Sr3Al2O6 (I4/mmm)

The starting structure is a calculated one from the Alexandria database (agm003347455).

We optimised the atoms and lattice with plane-wave HSE06 in our DFT code, keeping the symmetry. For comparison we relaxed it with r2SCAN (our DFT code), the machine-learned potential MACE-MPA-0 and r2SCAN+D4 (our DFT code).

Computing times, on virtual CPUs of a shared AMD EPYC server
Method | k-points | One run
HSE06 (our DFT code) | 7×7×7 | 34 s on 6 CPUs
r2SCAN (our DFT code) | 7×7×7 | 37 s on 1 CPU
r2SCAN+D4 (our DFT code) | 7×7×7 | 20 s on 1 CPU
TASK (VASP) | 7×7×7 | not given
sX-LDA (VASP) | 4×4×4 | not given
MACE-MPA-0 | n/a | under 1 s on 1 CPU
One run is the wall time to compute the 11-atom cell from scratch, at fixed geometry with those k-points, plus any analysis of its bands, orbitals and charges, which differs between methods.

data_Sr3Al2O6
_symmetry_space_group_name_H-M 'I4/mmm'
_symmetry_Int_Tables_number 139
_cell_length_a 3.744
_cell_length_b 3.744
_cell_length_c 20.161
_cell_angle_alpha 90
_cell_angle_beta 90
_cell_angle_gamma 90
loop_
_atom_site_label
_atom_site_fract_x
_atom_site_fract_y
_atom_site_fract_z
O1 0 0 0.3069
O2 0 0.5 0.0857
Al1 0 0 0.3957
Sr1 0 0 0
Sr2 0 0 0.1825

Property | Method and value
Band gap (eV) | HSE06 gives 3.68, r2SCAN gives 2.64, r2SCAN+D4 gives 2.67
Formation energy (eV/atom) | HSE06 gives −2.979, r2SCAN gives −3.173, MACE-MPA-0 gives −3.039, r2SCAN+D4 gives −3.214
Volume per atom (Å³) | HSE06 gives 12.85, r2SCAN gives 12.89, MACE-MPA-0 gives 13.24, r2SCAN+D4 gives 12.80
Bulk modulus (GPa) | MACE-MPA-0 gives 120
Harmonic-mean electron mass (m_e) | r2SCAN gives 0.610, r2SCAN+D4 gives 0.619
Harmonic-mean hole mass (m_e) | r2SCAN gives 1.09, r2SCAN+D4 gives 1.09
Shear modulus (GPa) | MACE-MPA-0 gives 70

In HSE06 the gap is indirect. TASK in the program VASP disagrees on the harmonic-mean electron mass, giving 1.183 m_e. The force field rigid-ion Morse disagrees on the shear modulus, giving 36 GPa.

At 0 K, PBEsol in our DFT code finds no imaginary vibration at the zone centre.